Computed properties of NiCu2Al6 (P-3m1)

This crystal was derived from RuCu2Al6 (C2/m; itself made from Al2Cu by substitution) by replacing Ru by Ni.

Method
We optimised the atoms and lattice with plane-wave PBEsol in GPAW, keeping the symmetry. For comparison we relaxed it with the machine-learned potential PET-OMat-S.

Computing times, on virtual CPUs of a shared server
Method | k-points | One run
PBEsol (GPAW) | 9×9×3 | 7.9 min on 2 CPUs
r2SCAN (VASP) | 9×9×3 | not given
PET-OMat-S | n/a | under 1 s on 1 CPU
One run is the wall time to compute the 9-atom cell from scratch, at fixed geometry with those k-points, plus any analysis of its bands, orbitals and charges, which differs between methods.

The density of states is a broadened average over interpolated bands, and can be 20% or more from the value at the Fermi level itself. The properties listed below are for a state with no moment on Ni.

Structure
{"space_group": "P-3m1 (No. 164)", "abc_angstrom": [4.026, 4.026, 9.926], "angles": [90, 90, 120], "sites": [["Al", "2d", 0.6667, 0.3333, 0.0838], ["Al", "2c", 0, 0, 0.2583], ["Al", "2d", 0.3333, 0.6667, 0.4225], ["Cu", "2d", 0.3333, 0.6667, 0.167], ["Ni", "1b", 0, 0, 0.5]]}

Properties
Property | PBEsol | PET-OMat-S
Formation energy (eV/atom) | −0.278 | −0.278
Volume per atom (Å³) | 15.48 | 15.78
Bulk modulus (GPa) | n/a | 96
Density of states at E_F (states/eV per atom) | 0.33 | n/a

It has no band gap in PBEsol.

Stability
At 0 K, PET-OMat-S finds no imaginary vibration in a supercell of 36 atoms.